Relaxed structures: CaGeIn4O8

In CaGeIn4O8, every Ca atom was replaced by Zn or Cd. Each began in the structure of CaGeIn4O8, and the atoms and the lattice relaxed within its symmetry.

CaGeIn4O8 (R3m), relaxed in PBEsol (our DFT code):
{"group": "R3m", "cell": {"a": 6.665, "c": 15.052}, "sites": [["Ca", "3a", 0, 0, 0.0339], ["Ge", "3a", 0, 0, 0.6322], ["In", "3a", 0, 0, 0.2492], ["In", "9b", 0.1693, 0.3387, 0.4643], ["O", "3a", 0, 0, 0.3845], ["O", "3a", 0, 0, 0.8729], ["O", "9b", 0.0379, 0.5189, 0.8381], ["O", "9b", 0.0649, 0.5324, 0.3697]]}

CaGeIn4O8 (R3m), relaxed in rMS-RPBEl (VASP):
{"group": "R3m", "cell": {"a": 6.75, "c": 15.339}, "sites": [["Ca", "3a", 0, 0, 0.0338], ["Ge", "3a", 0, 0, 0.6347], ["In", "3a", 0, 0, 0.2485], ["In", "9b", 0.1694, 0.3388, 0.4642], ["O", "3a", 0, 0, 0.3832], ["O", "3a", 0, 0, 0.8719], ["O", "9b", 0.0373, 0.5186, 0.8379], ["O", "9b", 0.0676, 0.5338, 0.3703]]}

CaGeIn4O8 (R3m), relaxed in LDA (CP2K):
{"group": "R3m", "cell": {"a": 6.634, "c": 14.889}, "sites": [["Ca", "3a", 0, 0, 0.0351], ["Ge", "3a", 0, 0, 0.6321], ["In", "3a", 0, 0, 0.2501], ["In", "9b", 0.1694, 0.3387, 0.4649], ["O", "3a", 0, 0, 0.386], ["O", "3a", 0, 0, 0.8737], ["O", "9b", 0.0405, 0.5202, 0.8369], ["O", "9b", 0.0668, 0.5334, 0.369]]}

ZnGeIn4O8 (R3m), relaxed in LDA (CP2K):
{"group": "R3m", "cell": {"a": 6.43, "c": 15.164}, "sites": [["Ge", "3a", 0, 0, 0.6204], ["In", "3a", 0, 0, 0.2362], ["In", "9b", 0.1689, 0.3378, 0.451], ["O", "3a", 0, 0, 0.3756], ["O", "3a", 0, 0, 0.8646], ["O", "9b", 0.001, 0.5005, 0.3778], ["O", "9b", 0.1839, 0.3677, 0.2026], ["Zn", "3a", 0, 0, 0.9984]]}

CdGeIn4O8 (R3m), relaxed in r2SCAN (our DFT code):
{"group": "R3m", "cell": {"a": 6.602, "c": 15.37}, "sites": [["Cd", "3a", 0, 0, 0.0194], ["Ge", "3a", 0, 0, 0.6337], ["In", "3a", 0, 0, 0.247], ["In", "9b", 0.1676, 0.3352, 0.4625], ["O", "3a", 0, 0, 0.3816], ["O", "3a", 0, 0, 0.8694], ["O", "9b", 0.0252, 0.5126, 0.8446], ["O", "9b", 0.06, 0.53, 0.3722]]}

CdGeIn4O8 (R3m), relaxed in rMS-RPBEl (VASP):
{"group": "R3m", "cell": {"a": 6.653, "c": 15.795}, "sites": [["Cd", "3a", 0, 0, 0.0085], ["Ge", "3a", 0, 0, 0.634], ["In", "3a", 0, 0, 0.2444], ["In", "9b", 0.1671, 0.3342, 0.4601], ["O", "3a", 0, 0, 0.3797], ["O", "3a", 0, 0, 0.865], ["O", "9b", 0.0088, 0.5044, 0.8523], ["O", "9b", 0.0546, 0.5273, 0.3735]]}

CdGeIn4O8 (R3m), relaxed in LDA (CP2K):
{"group": "R3m", "cell": {"a": 6.542, "c": 15.41}, "sites": [["Cd", "3a", 0, 0, 0.0096], ["Ge", "3a", 0, 0, 0.6308], ["In", "3a", 0, 0, 0.2455], ["In", "9b", 0.1675, 0.335, 0.4598], ["O", "3a", 0, 0, 0.3814], ["O", "3a", 0, 0, 0.8653], ["O", "9b", 0.0069, 0.5035, 0.8538], ["O", "9b", 0.055, 0.5275, 0.3721]]}
